Relaxed structures: Nb6CuP2

In Nb6CuP2, a fraction x of the P atoms was replaced by As. Every composition used one cell of 9 atoms with 2 of these sites, and the atoms and the lattice relaxed.

Nb6CuP2 (P-62m), relaxed in AM05 (VASP):
{"group": "P-62m", "cell": {"a": 6.807, "c": 3.488}, "sites": [["Cu", "1a", 0, 0, 0], ["Nb", "3f", 0, 0.4189, 0], ["Nb", "3g", 0, 0.7431, 0.5], ["P", "2d", "1/3", "2/3", 0.5]]}

Nb6CuP2 (P-62m), relaxed in MS-PBEl (VASP):
{"group": "P-62m", "cell": {"a": 6.851, "c": 3.519}, "sites": [["Cu", "1a", 0, 0, 0], ["Nb", "3f", 0, 0.4192, 0], ["Nb", "3g", 0, 0.7434, 0.5], ["P", "2d", "1/3", "2/3", 0.5]]}

Nb6CuAsP (P-6), relaxed in AM05 (VASP):
{"group": "P-6", "cell": {"a": 6.938, "c": 3.459}, "sites": [["As", "1b", 0, 0, 0.5], ["Cu", "1e", "2/3", "1/3", 0], ["Nb", "3j", 0.0959, 0.3672, 0], ["Nb", "3k", 0.4107, 0.3382, 0.5], ["P", "1d", "1/3", "2/3", 0.5]]}

Nb6CuAsP (P-6), relaxed in MS-PBEl (VASP):
{"group": "P-6", "cell": {"a": 6.99, "c": 3.479}, "sites": [["As", "1b", 0, 0, 0.5], ["Cu", "1e", "2/3", "1/3", 0], ["Nb", "3j", 0.0963, 0.3685, 0], ["Nb", "3k", 0.4103, 0.3385, 0.5], ["P", "1d", "1/3", "2/3", 0.5]]}

Nb6CuAsP (P-6), relaxed in HSE06 (our DFT code):
{"group": "P-6", "cell": {"a": 6.998, "c": 3.463}, "sites": [["As", "1b", 0, 0, 0.5], ["Cu", "1e", "2/3", "1/3", 0], ["Nb", "3j", 0.1, 0.3699, 0], ["Nb", "3k", 0.4105, 0.341, 0.5], ["P", "1d", "1/3", "2/3", 0.5]]}

Nb6CuAs2 (P-62m), unstable to distortion according to a learned potential, relaxed in AM05 (VASP):
{"group": "P-62m", "cell": {"a": 6.942, "c": 3.516}, "sites": [["As", "2d", "1/3", "2/3", 0.5], ["Cu", "1a", 0, 0, 0], ["Nb", "3f", 0, 0.4128, 0], ["Nb", "3g", 0, 0.7487, 0.5]]}

Nb6CuAs2 (P-62m), unstable to distortion according to a learned potential, relaxed in r2SCAN (our DFT code):
{"group": "P-62m", "cell": {"a": 6.992, "c": 3.564}, "sites": [["As", "2d", "1/3", "2/3", 0.5], ["Cu", "1a", 0, 0, 0], ["Nb", "3f", 0, 0.4145, 0], ["Nb", "3g", 0, 0.7494, 0.5]]}

Nb6CuAs2 (P-62m), unstable to distortion according to a learned potential, relaxed in MS-PBEl (VASP):
{"group": "P-62m", "cell": {"a": 6.977, "c": 3.547}, "sites": [["As", "2d", "1/3", "2/3", 0.5], ["Cu", "1a", 0, 0, 0], ["Nb", "3f", 0, 0.4129, 0], ["Nb", "3g", 0, 0.7489, 0.5]]}

Nb6CuAs2 (P-62m), unstable to distortion according to a learned potential, relaxed in HSE06 (our DFT code):
{"group": "P-62m", "cell": {"a": 6.957, "c": 3.556}, "sites": [["As", "2d", "1/3", "2/3", 0.5], ["Cu", "1a", 0, 0, 0], ["Nb", "3f", 0, 0.418, 0], ["Nb", "3g", 0, 0.749, 0.5]]}
